Crystal record: BaMoWO6 (P312)

This crystal was modelled from CaW2O6 (P-31m) by replacing Ca by Ba, then replacing 50% of the W by Mo in an ordered pattern.

How was it computed?
Structure relaxed by r2SCAN in the program VASP. Relaxed separately: PBEsol (VASP) and the machine-learned potential PET-OMat-S.

Computing times, on virtual CPUs of a shared Intel Xeon server
Method | k-points | One run
r2SCAN (VASP) | 7×7×6 | not given
r2SCAN (GPAW) | 7×7×6 | 6.2 min on 8 CPUs
PBEsol (VASP) | 7×7×6 | not given
SCAN (VASP) | 7×7×6 | not given
PET-OMat-S | n/a | under 1 s on 1 CPU
PBEsol+DMFT (w2dynamics) | 8×8×8 | not given
One run is the wall time to compute the 9-atom cell from scratch, at fixed geometry with those k-points, plus any analysis of its bands, orbitals and charges, which differs between methods. DMFT's k-points and times are for primitive cells, which can have fewer atoms, and one run covers its bands and all the iterations of its loop.

A machine-learned potential finds that this structure, once disturbed, distorts and gains at least 7 meV per atom. r2SCAN tends to overstate a metal's moments. r2SCAN often misses the gap of magnetic compounds like this one. The density of states is a broadened average over interpolated bands, and can be 20% or more from the value at the Fermi level itself. The spins were started parallel, and another order may lie lower.

Where are the atoms?
The crystal is trigonal (P312). Its primitive cell in extended XYZ format, in Å:
9
Lattice="5.3667 0 0 -2.6834 4.6477 0 0 0 5.5884" pbc="T T T"
O 2.115 0.051 1.706
O 3.252 0.051 3.883
O 4.265 1.806 1.706
O 3.696 2.79 3.883
O 1.67 2.79 1.706
O 1.102 1.806 3.883
Ba 0 0 0
Mo 0 3.098 2.794
W 2.683 1.549 2.794

What does the calculation predict?
Formation energy (eV/atom): r2SCAN gives −2.504, PBEsol gives −2.345
Spin moment per atom (μB): r2SCAN gives 0.22, PBEsol gives 0.22
Volume per atom (Å³): r2SCAN gives 15.49, PBEsol gives 15.19, PET-OMat-S gives 16.23
Density of states within 0.4 eV of E_F (states/eV per atom): r2SCAN gives 0.27, PBEsol gives 0.39

It has no band gap in r2SCAN, and the states at the Fermi level are mainly Mo d. The hybrid HSE06 in the program VASP has no result, as it failed a test of convergence. Dynamical mean-field theory (PBEsol+DMFT in w2dynamics; U = 3.7 eV and J = 0.53 eV on Mo d; a static U of 8 eV on O p) describes the paramagnet at 600 K. Such results depend on U and J, and some true Mott insulators stay metals. The paramagnet is a bad metal, in which d electrons of Mo scatter too strongly to form quasiparticles, so it has no mass enhancement. It has unscreened d moments of up to 1.7 μB.

What is known of its stability?
At 0 K, PET-OMat-S finds it unstable, with imaginary vibration at the zone centre (down to 164i cm⁻¹).